Relaxed structures: Y3In4

One point defect at a time was put into Y3In4: Y vacancy; In vacancy (8-fold site); B interstitial. The perfect cell has 28 atoms. Its lattice was held, and the atoms relaxed.

Y3In4 (R-3), relaxed in r2SCAN:
{"group": "R-3", "cell": {"a": 14.084, "c": 6.4}, "sites": [["In", "3a", 0, 0, 0], ["In", "3b", 0, 0, 0.5], ["In", "18f", 0.0564, 0.7913, 0.7068], ["Y", "18f", 0.0478, 0.8328, 0.2293]]}

Y3In4 (R-3), relaxed in PBEsol:
{"group": "R-3", "cell": {"a": 13.896, "c": 6.333}, "sites": [["In", "3a", 0, 0, 0], ["In", "3b", 0, 0, 0.5], ["In", "18f", 0.0562, 0.7928, 0.7056], ["Y", "18f", 0.0481, 0.8311, 0.2269]]}

A neutral Y vacancy in Y3In4 (R-3), 28-atom cell, relaxed in r2SCAN:
27
Lattice="7.042 -4.0657 4.2668 -7.042 -4.0657 4.2668 0 -8.1314 -4.2668" pbc="T T T"
In -0.01 -8.165 -4.107
In -0.11 -8.224 -1.118
In 2.124 -10.144 0.191
In -3.325 -8.649 0.221
In 1.463 -5.589 0.313
Y -1.743 -5.888 0.572
Y -1.046 -10.818 0.8
Y 4.069 -12.527 1.339
Y 1.847 -2.407 1.303
Y -6.179 -9.538 1.505
In 4.662 -9.338 1.802
In 0.231 -8.035 1.895
In -1.216 -3.008 1.911
In -4.617 -6.647 2.285
In 3.708 -4.951 2.31
In 0.989 -13.071 2.429
In -3.904 -11.73 2.452
Y -1.895 -14.362 2.762
Y 6.36 -6.63 2.809
Y -4.363 -3.464 2.952
Y -2.504 -8.807 3.53
Y 1.818 -10.137 3.555
Y 0.79 -5.398 3.586
In -1.06 -11.508 4.03
In -2.298 -5.667 3.969
In 3.368 -7.37 4.055
In 0.121 -8.064 5.303

A neutral Y vacancy in Y3In4 (R-3), 28-atom cell, relaxed in PBEsol:
27
Lattice="6.9479 -4.0113 4.2219 -6.9479 -4.0113 4.2219 0 -8.0227 -4.2219" pbc="T T T"
In -0.015 -8.053 -4.09
In -0.14 -8.106 -1.112
In 2.096 -10.012 0.189
In -3.275 -8.559 0.195
In 1.429 -5.468 0.289
Y -1.734 -5.822 0.592
Y -1.017 -10.675 0.817
Y 4.007 -12.388 1.291
Y 1.842 -2.35 1.289
Y -6.107 -9.403 1.469
In 4.59 -9.243 1.798
In 0.281 -7.91 1.881
In -1.179 -2.98 1.915
In 3.699 -4.895 2.243
In -4.571 -6.541 2.257
In 0.971 -12.915 2.402
In -3.867 -11.543 2.428
Y -1.892 -14.14 2.753
Y 6.275 -6.603 2.833
Y -4.287 -3.418 2.928
Y -2.479 -8.667 3.446
Y 1.797 -10.029 3.508
Y 0.81 -5.3 3.549
In -2.236 -5.582 3.938
In -1.066 -11.321 4.023
In 3.296 -7.291 4.007
In 0.092 -7.979 5.26

A neutral In vacancy (8-fold site) in Y3In4 (R-3), 28-atom cell, relaxed in r2SCAN:
{"group": "R-3", "cell": {"a": 14.084, "c": 12.801}, "sites": [["In", "3b", 0, 0, 0.5], ["In", "6c", 0, 0, 0.2488], ["In", "18f", 0.0539, 0.7909, 0.1467], ["In", "18f", 0.058, 0.7936, 0.6538], ["Y", "18f", 0.0447, 0.8373, 0.8925], ["Y", "18f", 0.0501, 0.8323, 0.3889]]}

A neutral In vacancy (8-fold site) in Y3In4 (R-3), 28-atom cell, relaxed in PBEsol:
{"group": "R-3", "cell": {"a": 13.896, "c": 12.666}, "sites": [["In", "3b", 0, 0, 0.5], ["In", "6c", 0, 0, 0.249], ["In", "18f", 0.0526, 0.79, 0.1487], ["In", "18f", 0.058, 0.7945, 0.655], ["Y", "18f", 0.0438, 0.8373, 0.8946], ["Y", "18f", 0.0504, 0.8315, 0.3903]]}

A neutral B interstitial in Y3In4 (R-3), 28-atom cell, relaxed in r2SCAN:
29
Lattice="7.042 -4.0657 4.2668 -7.042 -4.0657 4.2668 0 -8.1314 -4.2668" pbc="T T T"
In -0.085 -8.084 -1.006
In 1.1 -4.844 0.192
In -3.384 -8.868 0.258
Y -0.955 -10.834 0.437
In 2.145 -10.675 0.468
Y 2.654 -7.537 0.715
Y -1.856 -6.112 0.955
In -1.043 -3.042 1.394
Y 4.318 -12.686 1.48
Y -6.257 -9.65 1.462
Y 1.859 -2.062 1.674
In -3.689 -11.549 1.975
In 4.706 -9.637 2.122
In 0.011 -8.341 2.131
In 1.073 -13.169 2.405
In 3.594 -4.817 2.406
In -4.839 -6.749 2.532
Y 6.125 -6.629 2.565
Y -4.089 -3.64 2.807
B -1.514 -4.456 3.009
Y -1.911 -14.361 3.12
Y 0.682 -5.536 3.507
Y -2.664 -8.821 3.631
In -1.063 -11.429 3.809
Y 1.827 -10.236 3.802
In 3.293 -7.443 3.976
In -6.899 -4.173 4.241
In -2.449 -5.839 4.431
In 0.017 -7.997 5.39

A neutral B interstitial in Y3In4 (R-3), 28-atom cell, relaxed in PBEsol:
29
Lattice="6.9479 -4.0113 4.2219 -6.9479 -4.0113 4.2219 0 -8.0227 -4.2219" pbc="T T T"
In -0.084 -7.971 -1.002
In -3.317 -8.74 0.246
In 1.062 -4.803 0.179
Y -0.946 -10.705 0.444
In 2.105 -10.505 0.484
Y 2.646 -7.429 0.709
Y -1.841 -6.027 0.958
Y 4.234 -12.515 1.444
Y -6.167 -9.503 1.418
In -1.029 -2.976 1.378
Y 1.85 -2.075 1.673
In -3.661 -11.405 1.939
In 4.655 -9.519 2.113
In 0.021 -8.241 2.116
In 1.054 -12.987 2.36
In 3.578 -4.741 2.372
In -4.793 -6.622 2.528
Y 6.033 -6.578 2.541
Y -4.03 -3.571 2.783
B -1.501 -4.399 2.968
Y -1.879 -14.148 3.113
Y 0.69 -5.453 3.463
Y -2.668 -8.703 3.561
In -1.042 -11.246 3.763
Y 1.825 -10.114 3.767
In 3.239 -7.345 3.942
In -6.802 -4.143 4.205
In -2.403 -5.776 4.403
In 0 -7.912 5.327
